Relaxed structures: MgBiO3

In MgBiO3, every Mg atom was replaced by Be or Ba. Each began in the structure of MgBiO3, and the atoms and the lattice relaxed within its symmetry.

MgBiO3 (R3), relaxed in MS0 (VASP):
{"group": "R3", "cell": {"a": 5.546, "c": 14.301}, "sites": [["Bi", "3a", 0, 0, 0.0015], ["Bi", "3a", 0, 0, 0.2766], ["Mg", "3a", 0, 0, 0.4849], ["Mg", "3a", 0, 0, 0.7776], ["O", "9b", 0.0125, 0.3115, 0.8759], ["O", "9b", 0.0293, 0.618, 0.048]]}

BeBiO3 (R3), relaxed in PBEsol (our DFT code):
{"group": "R3", "cell": {"a": 5.325, "c": 15.373}, "sites": [["Be", "3a", 0, 0, 0.5407], ["Be", "3a", 0, 0, 0.7162], ["Bi", "3a", 0, 0, 0.2833], ["Bi", "3a", 0, 0, 0.9904], ["O", "9b", 0.0343, 0.3646, 0.2181], ["O", "9b", 0.0708, 0.7259, 0.3758]]}

BeBiO3 (R3), relaxed in MS0 (VASP):
{"group": "R3", "cell": {"a": 5.334, "c": 15.633}, "sites": [["Be", "3a", 0, 0, 0.5421], ["Be", "3a", 0, 0, 0.7157], ["Bi", "3a", 0, 0, 0.2834], ["Bi", "3a", 0, 0, 0.9896], ["O", "9b", 0.0383, 0.3664, 0.2189], ["O", "9b", 0.07, 0.7219, 0.375]]}

BaBiO3 (R3), relaxed in MS0 (VASP):
{"group": "R3", "cell": {"a": 6.135, "c": 16.853}, "sites": [["Ba", "3a", 0, 0, 0.5056], ["Ba", "3a", 0, 0, 0.7636], ["Bi", "3a", 0, 0, 0.2886], ["Bi", "3a", 0, 0, 0.9791], ["O", "9b", 0.0656, 0.6807, 0.0348], ["O", "9b", 0.074, 0.3344, 0.8904]]}
